Relaxed structures: Sn3Ge3N8

One point defect at a time was put into Sn3Ge3N8: Sn vacancy; Ge-on-Sn antisite; H interstitial. The perfect cell has 28 atoms. Its lattice was held, and the atoms relaxed.

A neutral Sn vacancy in Sn3Ge3N8 (P-6), 28-atom cell, spin-polarized, relaxed in PBE (VASP):
27
Lattice="0 0 -6.5567 4.256 -7.3716 0 -4.256 -7.3716 0" pbc="T T T"
Ge 0.339 -11.667 -6.516
N 3.009 -9.468 -6.542
Ge -1.771 -9.194 -6.543
N 1.339 -12.001 -4.918
N -2.606 -9.672 -4.918
N 0.97 -7.739 -4.918
Sn -1.446 -6.215 -4.918
N 0.18 -4.942 -4.918
Sn -0.356 -2.936 -4.918
N -1.094 -12.834 -3.272
Ge 0.339 -11.667 -3.319
N 3.009 -9.468 -3.293
Ge -1.771 -9.194 -3.292
Ge 1.372 -8.595 -3.269
N -1.796 -7.343 -3.276
N -0.028 -9.839 -3.248
N 1.225 -12.078 -1.639
N -2.564 -9.75 -1.639
N 1.277 -7.609 -1.639
Sn -1.563 -6.207 -1.639
Sn 1.922 -5.587 -1.639
N -0.011 -4.848 -1.639
Sn -0.342 -2.808 -1.639
N -1.094 -12.834 -0.006
N -0.028 -9.839 -0.03
Ge 1.372 -8.595 -0.009
N -1.796 -7.343 -0.002

A neutral Ge-on-Sn antisite in Sn3Ge3N8 (P-6), 28-atom cell, relaxed in PBE (VASP):
28
Lattice="0 0 -6.5567 4.256 -7.3716 0 -4.256 -7.3716 0" pbc="T T T"
Ge -1.724 -9.188 -6.55
Ge 0.265 -11.687 -6.516
N 0.02 -9.829 -6.53
Ge 1.444 -8.61 -6.546
N -1.235 -2.21 -6.533
N 2.855 -5.194 -6.439
N 1.225 -12.123 -4.918
N -2.554 -9.669 -4.918
N 1.422 -7.559 -4.918
Sn -1.493 -6.196 -4.918
Ge 1.886 -5.685 -4.918
N 0.154 -4.97 -4.918
Sn -0.262 -2.953 -4.918
N 2.855 -5.194 -3.396
Ge 0.265 -11.687 -3.319
N 0.02 -9.829 -3.305
Ge -1.724 -9.188 -3.285
Ge 1.444 -8.61 -3.289
N -1.699 -7.342 -3.273
N -1.235 -2.21 -3.303
N 1.026 -12.192 -1.639
N -2.529 -9.749 -1.639
N 1.415 -7.657 -1.639
Sn -1.64 -6.167 -1.639
Sn 1.859 -5.613 -1.639
N -0.055 -4.886 -1.639
Sn -0.304 -2.863 -1.639
N -1.699 -7.342 -0.006

A neutral H interstitial in Sn3Ge3N8 (P-6), 28-atom cell, spin-polarized, relaxed in PBE (VASP):
{"group": "P-6", "cell": {"a": 8.512, "c": 6.557}, "sites": [["Ge", "6l", 0.4196, 0.1682, 0.2499], ["H", "1b", 0, 0, 0.5], ["N", "1c", "1/3", "2/3", 0], ["N", "1d", "1/3", "2/3", 0.5], ["N", "2i", "2/3", "1/3", 0.2494], ["N", "3j", 0.362, 0.0354, 0], ["N", "3k", 0.3637, 0.0358, 0.5], ["N", "6l", 0.2924, 0.2919, 0.2498], ["Sn", "3j", 0.1568, 0.7624, 0], ["Sn", "3k", 0.1569, 0.7632, 0.5]]}
